CaLa2HfO6 (P-6m2)

The starting structure is that of YScO3 (P6_3/mmc), with Sc replaced by equal parts of Ca and Hf and Y replaced by La in one ordered arrangement.

How was it computed?
r2SCAN: meta-GGA DFT (VASP), gave the structure
HSE06: hybrid DFT (VASP), at the r2SCAN geometry
PBEsol: plane-wave DFT (VASP), relaxed for itself

Computing times, on virtual CPUs of a shared Intel Xeon server
Method | k-points | One run
r2SCAN (VASP) | 8×8×2 | not given
PBEsol (VASP) | 8×8×2 | not given
mBEEF (VASP) | 8×8×2 | not given
rSCAN (Quantum ESPRESSO) | 8×8×2 | 15 min on 4 CPUs
B3PW91 (VASP) | 4×4×1 | not given
HSE06 (VASP) | 4×4×1 | not given
One run is the wall time to compute the 10-atom cell from scratch, at fixed geometry with those k-points, plus any analysis of its bands, orbitals and charges, which differs between methods.

A machine-learned potential finds that this structure, once disturbed, distorts and gains at least 39 meV per atom. Optical values are for the mean permittivity over polarisations, from direct transitions, broadened by 0.1 eV or more, and lack excitons, local fields and phonons. They have a k-mesh of their own (14×14×4), which can leave them a few per cent off. For HSE06 they come from the transitions of r2SCAN, all moved by the difference between the direct gaps, which can jump by a few tenths of an eV where that gap changes its k-point or its bands. The onset of absorption is not the band gap. In tests on known crystals, it was typically 23% too low in PBEsol and 8% too low in r2SCAN, but 9% too high with the hybrid HSE06. In tests on transparent crystals, the index at 589 nm was typically 11% too high in PBEsol and 6% too high in r2SCAN, and 3 or 4% off with the hybrid HSE06.

Where are the atoms?
The crystal is hexagonal, P-6m2 (No. 187), with a = 3.849 Å, c = 12.546 Å. Its sites are O 2i (2/3, 1/3, 0.3166), 1b (0, 0, 1/2), 1a (0, 0, 0), 2h (1/3, 2/3, 0.1557); Ca 1f (2/3, 1/3, 1/2); La 2g (0, 0, 0.2667); Hf 1c (1/3, 2/3, 0). Ca has 5 O at 2.22 to 2.30 Å; La has 7 O at 2.31 to 2.93 Å; Hf has 5 O at 1.95 to 2.22 Å.

What is known of its stability?
At 0 K, the machine-learned potential SevenNet-l3i5 finds it unstable, with imaginary vibration at the zone centre (down to 88i cm⁻¹).

What does the calculation predict?
Property | r2SCAN | HSE06 | PBEsol
Band gap (eV) | 0.80 | 1.82 | 0.37
Formation energy (eV/atom) | −3.521 | n/a | −3.299
Volume per atom (Å³) | 16.10 | n/a | 15.75
Onset of strong absorption (10 per μm), in eV | 5.06 | 6.01 | 4.59
Reflectance at 589 nm (%) | 12.3 | 10.9 | 14.8
Refractive index at 589 nm | 2.08 | 1.99 | 2.25

In r2SCAN the gap is direct; the valence edge is mainly O p; the conduction edge is mainly Hf d. mBJ in the program VASP has no result, as it failed a test of convergence.